Relaxed structures from a DFT study of β-Ga2O3 (C2/m) with In on 2.5% of the Ga sites (9.5×10²⁰ cm⁻³); periodic array of neutral dopants, site beside 6 O, at the undoped r2SCAN lattice

They can include metastable forms, forms that only their symmetry keeps from distorting, and reference structures, such as a clean host or a free molecule. Many lattices were held, and may come from another functional.

A doped cell (39 Ga, 1 In and 60 O atoms), relaxed in r2SCAN on the undoped crystal's lattice:
100
Lattice="4.7396 7.5993 5.6432 -4.7396 7.5993 -5.6432 -2.7772 0 11.2817" pbc="T T T"
Ga -4.04 7.597 -3.977
O -3.571 7.594 -2.204
Ga -3.922 9.123 -1.051
Ga -3.93 6.079 -1.044
O -2.033 3.029 -0.359
O -2.032 6.079 -0.357
O -2.033 9.13 -0.359
O -2.044 12.161 -0.34
O -4.072 7.614 0.34
Ga -2.199 4.554 1.035
Ga -2.199 7.605 1.035
Ga -2.211 10.64 1.047
O -0.303 1.515 1.385
O -0.307 4.544 1.379
O -0.307 7.615 1.379
O -0.303 10.644 1.385
O -0.301 13.679 1.367
Ga 0.706 3.031 1.664
Ga 0.659 6.079 1.657
Ga -5.353 7.63 1.689
Ga 0.706 9.128 1.664
Ga 0.7 12.161 1.666
O -2.581 3.04 2.202
O -2.572 6.079 2.194
O -2.581 9.119 2.202
O -2.574 12.16 2.201
O 1.164 3.037 3.44
O 1.179 6.079 3.422
O 1.164 9.122 3.44
O 1.169 12.164 3.439
O -4.919 7.61 3.465
Ga -2.092 3.044 3.973
Ga -2.102 6.079 3.97
Ga -2.092 9.115 3.973
Ga -2.087 12.145 3.966
O -1.089 1.528 4.261
O -1.096 4.565 4.257
O -1.096 7.594 4.257
O -1.089 10.631 4.261
O -1.113 13.679 4.283
Ga 0.812 4.561 4.588
Ga -5.316 6.079 4.597
Ga 0.812 7.598 4.588
Ga -5.308 9.125 4.606
Ga 0.817 10.635 4.592
O -3.436 12.068 5.247
O -3.415 3.054 5.294
O -3.423 6.079 5.29
O 2.696 7.598 5.303
O -3.415 9.105 5.294
O 0.644 3.044 5.992
O 0.645 6.079 5.984
O -5.489 7.59 5.994
O 0.644 9.115 5.992
O 0.668 12.144 5.983
Ga -3.592 4.574 6.684
Ga 2.527 6.079 6.691
Ga -3.592 7.585 6.684
Ga 2.528 9.119 6.69
Ga -3.589 10.595 6.685
O -1.673 1.51 7.024
O -1.681 4.565 7.015
O -1.681 7.594 7.015
O -1.673 10.649 7.024
O -1.533 13.679 7.063
Ga -0.69 3.043 7.298
Ga -0.677 6.079 7.302
Ga -0.69 9.116 7.298
Ga -0.613 12.128 7.332
O -3.959 3.069 7.843
O -3.964 6.079 7.844
O 2.166 7.598 7.844
O -3.959 9.09 7.843
O -4.015 12.016 7.918
O -0.221 3.031 9.069
O -0.196 6.079 9.075
O -0.221 9.128 9.069
O -0.18 12.148 9.108
Ga -3.482 3.037 9.613
Ga -3.482 6.079 9.613
Ga 2.653 7.613 9.609
Ga -3.482 9.122 9.613
Ga -3.477 12.132 9.66
O -2.47 1.534 9.931
O -2.49 4.557 9.89
O -2.49 7.602 9.89
O -2.47 10.625 9.931
O -2.49 13.679 9.86
Ga -0.589 4.549 10.217
Ga -0.589 7.61 10.217
Ga -0.568 10.633 10.249
O 1.304 7.69 10.89
O -0.748 3.027 11.633
O -0.842 6.079 11.581
O -0.748 9.132 11.633
O -0.75 12.168 11.637
Ga 1.151 9.163 12.328
In 1.162 6.079 12.369
O 0.725 7.742 13.561
Ga 1.263 7.626 15.303
